Relaxed structures: Cr3Si

Biaxial strain was applied to Cr3Si in the (111) plane. Positive strain is tensile. The atoms and the rest of the lattice relaxed, so that the only stress is the imposed one.

Cr3Si (Pm-3n), relaxed in BLYP (SIESTA):
{"group": "Pm-3n", "cell": {"a": 4.577}, "sites": [["Cr", "6c", 0, 0.5, 0.25], ["Si", "2a", 0, 0, 0]]}

Cr3Si (Pm-3n), -1% biaxial strain in the (111) plane, relaxed in r2SCAN (our DFT code):
{"group": "R-3c", "cell": {"a": 6.272, "c": 7.813}, "sites": [["Cr", "18e", 0, 0.2497, 0.75], ["Si", "6b", 0, 0, 0]]}

Cr3Si (Pm-3n), -1% biaxial strain in the (111) plane, relaxed in PBEsol (our DFT code):
{"group": "R-3c", "cell": {"a": 6.251, "c": 7.788}, "sites": [["Cr", "18e", 0, 0.2497, 0.75], ["Si", "6b", 0, 0, 0]]}

Cr3Si (Pm-3n), -1% biaxial strain in the (111) plane, relaxed in r2SCAN+rVV10 (our DFT code):
{"group": "R-3c", "cell": {"a": 6.26, "c": 7.798}, "sites": [["Cr", "18e", 0, 0.2497, 0.75], ["Si", "6b", 0, 0, 0]]}

Cr3Si (Pm-3n), -1% biaxial strain in the (111) plane, relaxed in OFR2 (VASP):
{"group": "R-3c", "cell": {"a": 6.241, "c": 7.777}, "sites": [["Cr", "18e", 0, 0.2497, 0.75], ["Si", "6b", 0, 0, 0]]}

Cr3Si (Pm-3n), -1% biaxial strain in the (111) plane, relaxed in HSE06 (our DFT code):
{"group": "R-3c", "cell": {"a": 6.228, "c": 7.763}, "sites": [["Cr", "18e", 0, 0.2497, 0.75], ["Si", "6b", 0, 0, 0]]}

Cr3Si (Pm-3n), -1% biaxial strain in the (111) plane, relaxed in BLYP (SIESTA):
{"group": "R-3c", "cell": {"a": 6.408, "c": 7.992}, "sites": [["Cr", "18e", 0, 0.2498, 0.75], ["Si", "6b", 0, 0, 0]]}

Cr3Si (Pm-3n), -2% biaxial strain in the (111) plane, relaxed in r2SCAN (our DFT code):
{"group": "R-3c", "cell": {"a": 6.209, "c": 7.87}, "sites": [["Cr", "18e", 0, 0.2495, 0.75], ["Si", "6b", 0, 0, 0]]}

Cr3Si (Pm-3n), -2% biaxial strain in the (111) plane, relaxed in PBEsol (our DFT code):
{"group": "R-3c", "cell": {"a": 6.188, "c": 7.845}, "sites": [["Cr", "18e", 0, 0.2494, 0.75], ["Si", "6b", 0, 0, 0]]}

Cr3Si (Pm-3n), -2% biaxial strain in the (111) plane, relaxed in r2SCAN+rVV10 (our DFT code):
{"group": "R-3c", "cell": {"a": 6.196, "c": 7.854}, "sites": [["Cr", "18e", 0, 0.2494, 0.75], ["Si", "6b", 0, 0, 0]]}

Cr3Si (Pm-3n), -2% biaxial strain in the (111) plane, relaxed in OFR2 (VASP):
{"group": "R-3c", "cell": {"a": 6.178, "c": 7.835}, "sites": [["Cr", "18e", 0, 0.2494, 0.75], ["Si", "6b", 0, 0, 0]]}

Cr3Si (Pm-3n), -2% biaxial strain in the (111) plane, relaxed in HSE06 (our DFT code):
{"group": "R-3c", "cell": {"a": 6.166, "c": 7.823}, "sites": [["Cr", "18e", 0, 0.2494, 0.75], ["Si", "6b", 0, 0, 0]]}

Cr3Si (Pm-3n), -2% biaxial strain in the (111) plane, relaxed in BLYP (SIESTA):
{"group": "R-3c", "cell": {"a": 6.343, "c": 8.057}, "sites": [["Cr", "18e", 0, 0.2495, 0.75], ["Si", "6b", 0, 0, 0]]}

Cr3Si (Pm-3n), -3% biaxial strain in the (111) plane, relaxed in r2SCAN (our DFT code):
{"group": "R-3c", "cell": {"a": 6.145, "c": 7.928}, "sites": [["Cr", "18e", 0, 0.2491, 0.75], ["Si", "6b", 0, 0, 0]]}

Cr3Si (Pm-3n), -3% biaxial strain in the (111) plane, relaxed in PBEsol (our DFT code):
{"group": "R-3c", "cell": {"a": 6.125, "c": 7.905}, "sites": [["Cr", "18e", 0, 0.2491, 0.75], ["Si", "6b", 0, 0, 0]]}

Cr3Si (Pm-3n), -3% biaxial strain in the (111) plane, relaxed in r2SCAN+rVV10 (our DFT code):
{"group": "R-3c", "cell": {"a": 6.133, "c": 7.912}, "sites": [["Cr", "18e", 0, 0.2491, 0.75], ["Si", "6b", 0, 0, 0]]}

Cr3Si (Pm-3n), -3% biaxial strain in the (111) plane, relaxed in OFR2 (VASP):
{"group": "R-3c", "cell": {"a": 6.115, "c": 7.896}, "sites": [["Cr", "18e", 0, 0.249, 0.75], ["Si", "6b", 0, 0, 0]]}

Cr3Si (Pm-3n), -3% biaxial strain in the (111) plane, relaxed in HSE06 (our DFT code):
{"group": "R-3c", "cell": {"a": 6.103, "c": 7.887}, "sites": [["Cr", "18e", 0, 0.249, 0.75], ["Si", "6b", 0, 0, 0]]}

Cr3Si (Pm-3n), -3% biaxial strain in the (111) plane, relaxed in BLYP (SIESTA):
{"group": "R-3c", "cell": {"a": 6.278, "c": 8.124}, "sites": [["Cr", "18e", 0, 0.2491, 0.75], ["Si", "6b", 0, 0, 0]]}

Cr3Si (Pm-3n), -3% biaxial strain in the (111) plane, other dimensions held, relaxed in r2SCAN (our DFT code):
{"group": "R-3c", "cell": {"a": 6.145, "c": 7.759}, "sites": [["Cr", "18e", 0, 0.2495, 0.75], ["Si", "6b", 0, 0, 0]]}

Cr3Si (Pm-3n), -3% biaxial strain in the (111) plane, other dimensions held, relaxed in PBEsol (our DFT code):
{"group": "R-3c", "cell": {"a": 6.125, "c": 7.734}, "sites": [["Cr", "18e", 0, 0.2495, 0.75], ["Si", "6b", 0, 0, 0]]}

Cr3Si (Pm-3n), -3% biaxial strain in the (111) plane, other dimensions held, relaxed in r2SCAN+rVV10 (our DFT code):
{"group": "R-3c", "cell": {"a": 6.133, "c": 7.744}, "sites": [["Cr", "18e", 0, 0.2495, 0.75], ["Si", "6b", 0, 0, 0]]}

Cr3Si (Pm-3n), -3% biaxial strain in the (111) plane, other dimensions held, relaxed in OFR2 (VASP):
{"group": "R-3c", "cell": {"a": 6.115, "c": 7.721}, "sites": [["Cr", "18e", 0, 0.2495, 0.75], ["Si", "6b", 0, 0, 0]]}

Cr3Si (Pm-3n), -3% biaxial strain in the (111) plane, other dimensions held, relaxed in HSE06 (our DFT code):
{"group": "R-3c", "cell": {"a": 6.103, "c": 7.705}, "sites": [["Cr", "18e", 0, 0.2494, 0.75], ["Si", "6b", 0, 0, 0]]}

Cr3Si (Pm-3n), -3% biaxial strain in the (111) plane, other dimensions held, relaxed in BLYP (SIESTA):
{"group": "R-3c", "cell": {"a": 6.278, "c": 7.927}, "sites": [["Cr", "18e", 0, 0.2494, 0.75], ["Si", "6b", 0, 0, 0]]}
